Relaxed structures: ZrTiO4

A uniaxial stress strained ZrTiO4 along [001]. Positive strain is tensile. The atoms and the rest of the lattice relaxed, so that the only stress is the imposed one.

ZrTiO4 (I-4m2), -3% uniaxial strain along [001], relaxed in PBE (VASP):
{"group": "I-4m2", "cell": {"a": 3.956, "c": 9.955}, "sites": [["O", "4e", 0, 0, 0.2169], ["O", "4f", 0, 0.5, 0.5529], ["Ti", "2d", 0, 0.5, 0.75], ["Zr", "2a", 0, 0, 0]]}

ZrTiO4 (I-4m2), -1.5% uniaxial strain along [001], relaxed in PBE (VASP):
{"group": "I-4m2", "cell": {"a": 3.938, "c": 10.109}, "sites": [["O", "4e", 0, 0, 0.215], ["O", "4f", 0, 0.5, 0.5547], ["Ti", "2d", 0, 0.5, 0.75], ["Zr", "2a", 0, 0, 0]]}

ZrTiO4 (I-4m2), +1.5% uniaxial strain along [001], relaxed in PBE (VASP):
{"group": "I-4m2", "cell": {"a": 3.9, "c": 10.417}, "sites": [["O", "4e", 0, 0, 0.2115], ["O", "4f", 0, 0.5, 0.558], ["Ti", "2d", 0, 0.5, 0.75], ["Zr", "2a", 0, 0, 0]]}

ZrTiO4 (I-4m2), +3% uniaxial strain along [001], relaxed in PBE (VASP):
{"group": "I-4m2", "cell": {"a": 3.882, "c": 10.571}, "sites": [["O", "4e", 0, 0, 0.21], ["O", "4f", 0, 0.5, 0.5594], ["Ti", "2d", 0, 0.5, 0.75], ["Zr", "2a", 0, 0, 0]]}

ZrTiO4 (I-4m2), +3% uniaxial strain along [001], other dimensions held, relaxed in PBE (VASP):
{"group": "I-4m2", "cell": {"a": 3.919, "c": 10.571}, "sites": [["O", "4e", 0, 0, 0.2099], ["O", "4f", 0, 0.5, 0.559], ["Ti", "2d", 0, 0.5, 0.75], ["Zr", "2a", 0, 0, 0]]}
